Relaxed structures: Ga2Al3Sb5

Biaxial strain was applied to Ga2Al3Sb5 in the (100) plane. Positive strain is tensile. Indices refer to the conventional cell of the ordered crystal (Imm2). On the cubic axes of the simpler crystal in which Al and Ga aren't told apart, (100) is of the type {110}. The atoms and the rest of the lattice relaxed, so that the only stress is the imposed one.

Ga2Al3Sb5 (Imm2), -0.75% biaxial strain in the (100) plane, relaxed in r2SCAN (VASP):
{"group": "Imm2", "cell": {"a": 4.383, "b": 21.628, "c": 6.113}, "sites": [["Al", "2b", 0, 0.5, 0.0017], ["Al", "4d", 0, 0.1007, 0.0014], ["Ga", "4d", 0, 0.2995, 0.0003], ["Sb", "2a", 0, 0, 0.7506], ["Sb", "4d", 0, 0.2005, 0.7469], ["Sb", "4d", 0, 0.3995, 0.7502]]}

Ga2Al3Sb5 (Imm2), -0.75% biaxial strain in the (100) plane, relaxed in PBEsol (VASP):
{"group": "Imm2", "cell": {"a": 4.373, "b": 21.575, "c": 6.092}, "sites": [["Al", "2a", 0, 0, 0.0016], ["Al", "4d", 0, 0.3992, 0.0015], ["Ga", "4d", 0, 0.2006, 0.0005], ["Sb", "2b", 0, 0.5, 0.7507], ["Sb", "4d", 0, 0.1007, 0.7505], ["Sb", "4d", 0, 0.2994, 0.7463]]}

Ga2Al3Sb5 (Imm2), -1.5% biaxial strain in the (100) plane, relaxed in r2SCAN (VASP):
{"group": "Imm2", "cell": {"a": 4.403, "b": 21.465, "c": 6.066}, "sites": [["Al", "2b", 0, 0.5, 0.9973], ["Al", "4d", 0, 0.1007, 0.9975], ["Ga", "4d", 0, 0.2994, 0.9987], ["Sb", "2a", 0, 0, 0.2505], ["Sb", "4d", 0, 0.2004, 0.2541], ["Sb", "4d", 0, 0.3994, 0.2507]]}

Ga2Al3Sb5 (Imm2), -1.5% biaxial strain in the (100) plane, relaxed in PBEsol (VASP):
{"group": "Imm2", "cell": {"a": 4.396, "b": 21.412, "c": 6.046}, "sites": [["Al", "2a", 0, 0, 0.9972], ["Al", "4d", 0, 0.3992, 0.9974], ["Ga", "4d", 0, 0.2007, 0.9985], ["Sb", "2b", 0, 0.5, 0.2504], ["Sb", "4d", 0, 0.1007, 0.2505], ["Sb", "4d", 0, 0.2994, 0.2548]]}

Ga2Al3Sb5 (Imm2), -2.25% biaxial strain in the (100) plane, relaxed in r2SCAN (VASP):
{"group": "Imm2", "cell": {"a": 4.425, "b": 21.302, "c": 6.02}, "sites": [["Al", "2a", 0, 0, 0.9962], ["Al", "4d", 0, 0.3993, 0.9964], ["Ga", "4d", 0, 0.2007, 0.9978], ["Sb", "2b", 0, 0.5, 0.2515], ["Sb", "4d", 0, 0.1006, 0.2518], ["Sb", "4d", 0, 0.2996, 0.2552]]}

Ga2Al3Sb5 (Imm2), -2.25% biaxial strain in the (100) plane, relaxed in PBEsol (VASP):
{"group": "Imm2", "cell": {"a": 4.42, "b": 21.249, "c": 6.0}, "sites": [["Al", "2a", 0, 0, 0.996], ["Al", "4d", 0, 0.3992, 0.9962], ["Ga", "4d", 0, 0.2007, 0.9974], ["Sb", "2b", 0, 0.5, 0.2515], ["Sb", "4d", 0, 0.1007, 0.2517], ["Sb", "4d", 0, 0.2994, 0.256]]}

Ga2Al3Sb5 (Imm2), -2.25% biaxial strain in the (100) plane, other dimensions held, relaxed in r2SCAN (VASP):
{"group": "Imm2", "cell": {"a": 4.364, "b": 21.302, "c": 6.02}, "sites": [["Al", "2a", 0, 0, 0.9974], ["Al", "4d", 0, 0.3993, 0.9976], ["Ga", "4d", 0, 0.2007, 0.9987], ["Sb", "2b", 0, 0.5, 0.2504], ["Sb", "4d", 0, 0.1006, 0.2506], ["Sb", "4d", 0, 0.2996, 0.2543]]}

Ga2Al3Sb5 (Imm2), -2.25% biaxial strain in the (100) plane, other dimensions held, relaxed in PBEsol (VASP):
{"group": "Imm2", "cell": {"a": 4.352, "b": 21.249, "c": 6.0}, "sites": [["Al", "2b", 0, 0.5, 0.9973], ["Al", "4d", 0, 0.1008, 0.9975], ["Ga", "4d", 0, 0.2993, 0.9985], ["Sb", "2a", 0, 0, 0.2501], ["Sb", "4d", 0, 0.2006, 0.2549], ["Sb", "4d", 0, 0.3992, 0.2503]]}
